Crystal record: Ti4TaCu5 (P4/mmm)

Ti4TaCu5 was derived from Ti4TaAl5 (P4/mmm) by replacing Al by Cu.

Method
r2SCAN: meta-GGA DFT (VASP), gave the structure
PET-OMat-S: machine-learned potential, relaxed for itself

Computing times, on virtual CPUs of a shared Intel Xeon server
Method | k-points | One run
r2SCAN (VASP) | 11×11×2 | 3.4 min on 6 CPUs
PET-OMat-S | n/a | under 1 s on 1 CPU
One run is the wall time to compute the 10-atom cell from scratch, at fixed geometry with those k-points, plus any analysis of its bands, orbitals and charges, which differs between methods.

Optical values are for the mean permittivity over polarisations, from direct transitions, broadened by 0.1 eV or more, and lack excitons, local fields and phonons. They have a k-mesh of their own (16×16×4), which can leave them a few per cent off. Free electrons have Gaussian fillings of 0.2 eV here, and an assumed damping of 0.1 eV. In tests on known metals, the reflectance of orange or red light was typically 5 points off, but up to 30 in coloured ones such as copper and gold. In tests on known crystals, the index and extinction at 193 nm were typically 0.1 off, and at times 0.6. The density of states is a broadened average over interpolated bands, and can be 20% or more from the value at the Fermi level itself.

Structure
Tetragonal, P4/mmm (No. 123), with a = 2.732 Å, c = 19.051 Å
Cu 1d (1/2, 1/2, 1/2), 2h (1/2, 1/2, 0.1033), 2h (1/2, 1/2, 0.3014)
Ti 2g (0, 0, 0.2021), 2g (0, 0, 0.4007)
Ta 1a (0, 0, 0)

Stability
At 0 K, PET-OMat-S finds no imaginary vibration in a supercell of 40 atoms.

Properties
Property | Method and value
Formation energy (eV/atom) | r2SCAN gives 0.005, PET-OMat-S gives −0.015
Volume per atom (Å³) | r2SCAN gives 14.22, PET-OMat-S gives 14.52
Reflectance at 589 nm (%) | r2SCAN gives 50.3
Refractive index at 589 nm | r2SCAN gives 2.30
Extinction coefficient at 193 nm | r2SCAN gives 2.07
Bulk modulus (GPa) | PET-OMat-S gives 129
Density of states at E_F (states/eV per atom) | r2SCAN gives 1.10

It has no band gap in r2SCAN, and the states at the Fermi level are mainly Ti d. The force field EAM has no result, as it relaxes the crystal to another structure.